Tetragonal Ca2LaTaN4 from first principles

This crystal was modelled from Mg2LaTaN4 (I-4m2; itself made from MgZrN2 by substitution) by replacing Mg by Ca.

How was it computed?
VASP relaxed the cell in PBEsol, with PBE PAW potentials (N, Ca_sv, La, Ta_pv), a 520 eV cutoff, Gaussian smearing of 0.1 eV. A copy was also relaxed with the machine-learned potential PET-OMat-S.

Computing times, on virtual CPUs of a shared server
Method | k-points | One run
PBEsol (VASP) | 11×11×11 | 3.7 min on 4 CPUs
r2SCAN (VASP) | 11×11×11 | 9.9 min on 12 CPUs
PET-OMat-S | n/a | under 1 s on 1 CPU
One run is the wall time to compute the 8-atom cell from scratch, at fixed geometry with those k-points, plus any analysis of its bands, orbitals and charges, which differs between methods.

A machine-learned potential finds that this structure, once disturbed, distorts and gains at least 136 meV per atom. The density of states is a broadened average over interpolated bands, and can be 20% or more from the value at the Fermi level itself. The orbitals' densities at the program's own Fermi level add up to more than the PBEsol density of states. Two such values in three are over 10% too low, and some by half.

Where are the atoms?
{"space_group": "I-4m2 (No. 119)", "abc_angstrom": [4.706, 4.706, 10.16], "angles": [90, 90, 90], "sites": [["N", "4f", 0.5, 0, 0.0017], ["N", "4e", 0, 0, 0.2006], ["Ca", "2b", 0, 0, 0.5], ["Ca", "2d", 0.5, 0, 0.25], ["La", "2c", 0, 0.5, 0.25], ["Ta", "2a", 0, 0, 0]]}

What is known of its stability?
At 0 K, PET-OMat-S finds it unstable, with imaginary vibration at the zone centre (down to 341i cm⁻¹).

What does the calculation predict?
Property | PBEsol | PET-OMat-S
Formation energy (eV/atom) | −1.250 | −1.165
Volume per atom (Å³) | 14.07 | 14.55
Density of states at E_F (states/eV per atom) | 0.05 | n/a

It has no band gap in PBEsol, and the states at the Fermi level are mainly N p.